Computed properties of TiRuC (P-62m)

This crystal was modelled from ZrRuC (P-62m; itself made from ZrRuSi by substitution) by replacing Zr by Ti.

We optimised the atoms and lattice with plane-wave PBE in GPAW, keeping the symmetry. For comparison we relaxed it with the machine-learned potential PET-MAD-S 1.6.

Computing times, on virtual CPUs of a shared server
Method | k-points | One run
PBE (GPAW) | 6×6×10 | 2.3 min on 2 CPUs
PET-MAD-S 1.6 | n/a | under 1 s on 1 CPU
One run is the wall time to compute the 9-atom cell from scratch, at fixed geometry with those k-points, plus any analysis of its bands, orbitals and charges, which differs between methods.

A machine-learned potential finds that this structure, once disturbed, distorts and gains at least 6 meV per atom. The density of states is a broadened average over interpolated bands, and can be 20% or more from the value at the Fermi level itself. The formation energy's elemental references include diamond-cubic C.

data_TiRuC
_symmetry_space_group_name_H-M 'P-62m'
_symmetry_Int_Tables_number 189
_cell_length_a 6.055
_cell_length_b 6.055
_cell_length_c 3.149
_cell_angle_alpha 90
_cell_angle_beta 90
_cell_angle_gamma 120
loop_
_atom_site_label
_atom_site_fract_x
_atom_site_fract_y
_atom_site_fract_z
C1 0 0 0.5
C2 0.3333 0.6667 0
Ti1 0 0.5867 0.5
Ru1 0 0.2477 0

Property | Method and value
Formation energy (eV/atom) | PBE gives −0.295, PET-MAD-S 1.6 gives −0.396
Volume per atom (Å³) | PBE gives 11.11, PET-MAD-S 1.6 gives 11.03
Bulk modulus (GPa) | PET-MAD-S 1.6 gives 265
Density of states at E_F (states/eV per atom) | PBE gives 0.63

It has no band gap in PBE, and the states at the Fermi level are mainly Ru d and Ti d.

At 0 K, PET-MAD-S 1.6 finds it unstable, with imaginary vibration in a supercell of 18 atoms (down to 115i cm⁻¹).